Computed properties of ZrNbO4 (P-4m2)

This crystal was built from ZrTiO4 (P-4m2; itself made from ZrO2 by substitution) by replacing Ti by Nb.

PBE: plane-wave DFT (Quantum ESPRESSO), gave the structure
MACE-MPA-0: machine-learned potential, relaxed for itself

Computing times, on virtual CPUs of a shared server
Method | k-points | One run
PBE (Quantum ESPRESSO) | 10×10×7 | 3.3 min on 2 CPUs
TPSS (VASP) | 10×10×7 | not given
MACE-MPA-0 | n/a | under 1 s on 1 CPU
One run is the wall time to compute the 6-atom cell from scratch, at fixed geometry with those k-points, plus any analysis of its bands, orbitals and charges, which differs between methods.

The density of states is a broadened average over interpolated bands, and can be 20% or more from the value at the Fermi level itself.

The crystal is tetragonal (P-4m2). Its primitive cell in JSON:
{"lattice_angstrom": [[3.5909, 0.0, 0.0], [0.0, 3.5909, 0.0], [0.0, 0.0, 5.1686]], "species": ["O", "O", "O", "O", "Nb", "Zr"], "fractional": [[0.5, 0.0, 0.3114], [0.5, 0.0, 0.7999], [0.0, 0.5, 0.6886], [0.0, 0.5, 0.2001], [0.5, 0.5, 0.5], [0.0, 0.0, 0.0]]}

Method | Formation energy (eV/atom) | Volume per atom (Å³) | Density of states at E_F (states/eV per atom)
PBE | −2.819 | 11.11 | 0.65
MACE-MPA-0 | −2.952 | 11.31 | n/a

It has no band gap in PBE, and the states at the Fermi level are mainly Nb d.

At 0 K, MACE-MPA-0 finds it unstable against strain.